Relaxed structures: Sc2HfZn6

In Sc2HfZn6, every Hf atom was replaced by Ti, Zr or Ta. Each began in the structure of Sc2HfZn6, and the atoms and the lattice relaxed within its symmetry.

Sc2HfZn6 (P6/mmm), relaxed in optB88-vdW (CP2K):
{"group": "P6/mmm", "cell": {"a": 7.557, "c": 3.135}, "sites": [["Hf", "1a", 0, 0, 0], ["Sc", "2c", "1/3", "2/3", 0], ["Zn", "6k", 0, 0.3333, 0.5]]}

Sc2ZrZn6 (P6/mmm), relaxed in PBEsol (our DFT code):
{"group": "P6/mmm", "cell": {"a": 7.44, "c": 3.12}, "sites": [["Sc", "2c", "1/3", "2/3", 0], ["Zn", "6k", 0, 0.3335, 0.5], ["Zr", "1a", 0, 0, 0]]}

Sc2TaZn6 (P6/mmm), relaxed in PBEsol (our DFT code):
{"group": "P6/mmm", "cell": {"a": 7.362, "c": 3.041}, "sites": [["Sc", "2c", "1/3", "2/3", 0], ["Ta", "1a", 0, 0, 0], ["Zn", "6k", 0, 0.3298, 0.5]]}

Sc2TaZn6 (P6/mmm), relaxed in optB88-vdW (CP2K):
{"group": "P6/mmm", "cell": {"a": 7.492, "c": 3.076}, "sites": [["Sc", "2c", "1/3", "2/3", 0], ["Ta", "1a", 0, 0, 0], ["Zn", "6k", 0, 0.33, 0.5]]}
